Relaxed structures: Mn2CoGa

In Mn2CoGa, one Ga atom in 8 was replaced by Li, Ni or As. All runs used one cell of 32 atoms, in which the atoms and the lattice relaxed.

Li substituting for Ga in Mn2CoGa (F-43m), 1 in 8, spin-polarized, relaxed in r2SCAN:
{"group": "F-43m", "cell": {"a": 11.744}, "sites": [["Co", "16e", 0.1244, 0.1244, 0.3756], ["Co", "16e", 0.1261, 0.1261, 0.8739], ["Ga", "4b", 0, 0, 0.5], ["Ga", "24g", 0.0025, 0.25, 0.25], ["Li", "4a", 0, 0, 0], ["Mn", "4c", 0.25, 0.25, 0.25], ["Mn", "4d", 0.25, 0.25, 0.75], ["Mn", "16e", 0.1199, 0.1199, 0.1199], ["Mn", "16e", 0.1264, 0.1264, 0.6264], ["Mn", "24f", 0, 0, 0.2524]]}

Li substituting for Ga in Mn2CoGa (F-43m), 1 in 8, spin-polarized, relaxed in PBEsol (doubtful):
{"group": "F-43m", "cell": {"a": 11.311}, "sites": [["Co", "16e", 0.1245, 0.1245, 0.8755], ["Co", "16e", 0.1247, 0.1247, 0.3753], ["Ga", "4b", 0, 0, 0.5], ["Ga", "24g", 0.0002, 0.25, 0.25], ["Li", "4a", 0, 0, 0], ["Mn", "4c", 0.25, 0.25, 0.25], ["Mn", "4d", 0.25, 0.25, 0.75], ["Mn", "16e", 0.1224, 0.1224, 0.1224], ["Mn", "16e", 0.1248, 0.1248, 0.6248], ["Mn", "24f", 0, 0, 0.2486]]}

Li substituting for Ga in Mn2CoGa (F-43m), 1 in 8, spin-polarized, relaxed in r2SCAN+rVV10:
{"group": "F-43m", "cell": {"a": 11.706}, "sites": [["Co", "16e", 0.1243, 0.1243, 0.3757], ["Co", "16e", 0.1261, 0.1261, 0.8739], ["Ga", "4b", 0, 0, 0.5], ["Ga", "24g", 0.0029, 0.25, 0.25], ["Li", "4a", 0, 0, 0], ["Mn", "4c", 0.25, 0.25, 0.25], ["Mn", "4d", 0.25, 0.25, 0.75], ["Mn", "16e", 0.1193, 0.1193, 0.1193], ["Mn", "16e", 0.1267, 0.1267, 0.6267], ["Mn", "24f", 0, 0, 0.2528]]}

Ni substituting for Ga in Mn2CoGa (F-43m), 1 in 8, spin-polarized, relaxed in r2SCAN:
{"group": "F-43m", "cell": {"a": 11.785}, "sites": [["Co", "16e", 0.1238, 0.1238, 0.8762], ["Co", "16e", 0.1243, 0.1243, 0.3757], ["Ga", "4b", 0, 0, 0.5], ["Ga", "24g", 0.003, 0.25, 0.25], ["Mn", "4c", 0.25, 0.25, 0.25], ["Mn", "4d", 0.25, 0.25, 0.75], ["Mn", "16e", 0.1205, 0.1205, 0.1205], ["Mn", "16e", 0.126, 0.126, 0.626], ["Mn", "24f", 0, 0, 0.2527], ["Ni", "4a", 0, 0, 0]]}

Ni substituting for Ga in Mn2CoGa (F-43m), 1 in 8, spin-polarized, relaxed in PBEsol (doubtful):
{"group": "F-43m", "cell": {"a": 11.324}, "sites": [["Co", "16e", 0.1244, 0.1244, 0.3756], ["Co", "16e", 0.1256, 0.1256, 0.8744], ["Ga", "4b", 0, 0, 0.5], ["Ga", "24g", 0.0003, 0.25, 0.25], ["Mn", "4c", 0.25, 0.25, 0.25], ["Mn", "4d", 0.25, 0.25, 0.75], ["Mn", "16e", 0.1228, 0.1228, 0.1228], ["Mn", "16e", 0.1248, 0.1248, 0.6248], ["Mn", "24f", 0, 0, 0.2477], ["Ni", "4a", 0, 0, 0]]}

Ni substituting for Ga in Mn2CoGa (F-43m), 1 in 8, spin-polarized, relaxed in r2SCAN+rVV10:
{"group": "F-43m", "cell": {"a": 11.723}, "sites": [["Co", "16e", 0.1243, 0.1243, 0.3757], ["Co", "16e", 0.1246, 0.1246, 0.8754], ["Ga", "4b", 0, 0, 0.5], ["Ga", "24g", 0.0029, 0.25, 0.25], ["Mn", "4c", 0.25, 0.25, 0.25], ["Mn", "4d", 0.25, 0.25, 0.75], ["Mn", "16e", 0.1203, 0.1203, 0.1203], ["Mn", "16e", 0.1259, 0.1259, 0.6259], ["Mn", "24f", 0, 0, 0.2521], ["Ni", "4a", 0, 0, 0]]}

As substituting for Ga in Mn2CoGa (F-43m), 1 in 8, spin-polarized, relaxed in r2SCAN:
{"group": "F-43m", "cell": {"a": 11.82}, "sites": [["As", "4a", 0, 0, 0], ["Co", "16e", 0.123, 0.123, 0.877], ["Co", "16e", 0.1251, 0.1251, 0.3749], ["Ga", "4b", 0, 0, 0.5], ["Ga", "24g", 0.0002, 0.25, 0.25], ["Mn", "4c", 0.25, 0.25, 0.25], ["Mn", "4d", 0.25, 0.25, 0.75], ["Mn", "16e", 0.1253, 0.1253, 0.6253], ["Mn", "16e", 0.1253, 0.1253, 0.1253], ["Mn", "24f", 0, 0, 0.2522]]}

As substituting for Ga in Mn2CoGa (F-43m), 1 in 8, spin-polarized, relaxed in PBEsol (doubtful):
{"group": "F-43m", "cell": {"a": 11.318}, "sites": [["As", "4a", 0, 0, 0], ["Co", "16e", 0.1239, 0.1239, 0.8761], ["Co", "16e", 0.1257, 0.1257, 0.3743], ["Ga", "4b", 0, 0, 0.5], ["Ga", "24g", 0.0007, 0.25, 0.25], ["Mn", "4c", 0.25, 0.25, 0.25], ["Mn", "4d", 0.25, 0.25, 0.75], ["Mn", "16e", 0.1228, 0.1228, 0.1228], ["Mn", "16e", 0.1253, 0.1253, 0.6253], ["Mn", "24f", 0, 0, 0.2525]]}

As substituting for Ga in Mn2CoGa (F-43m), 1 in 8, spin-polarized, relaxed in r2SCAN+rVV10:
{"group": "F-43m", "cell": {"a": 11.779}, "sites": [["As", "4a", 0, 0, 0], ["Co", "16e", 0.123, 0.123, 0.877], ["Co", "16e", 0.1252, 0.1252, 0.3748], ["Ga", "4b", 0, 0, 0.5], ["Ga", "24g", 0.0001, 0.25, 0.25], ["Mn", "4c", 0.25, 0.25, 0.25], ["Mn", "4d", 0.25, 0.25, 0.75], ["Mn", "16e", 0.1252, 0.1252, 0.6252], ["Mn", "16e", 0.1253, 0.1253, 0.1253], ["Mn", "24f", 0, 0, 0.252]]}
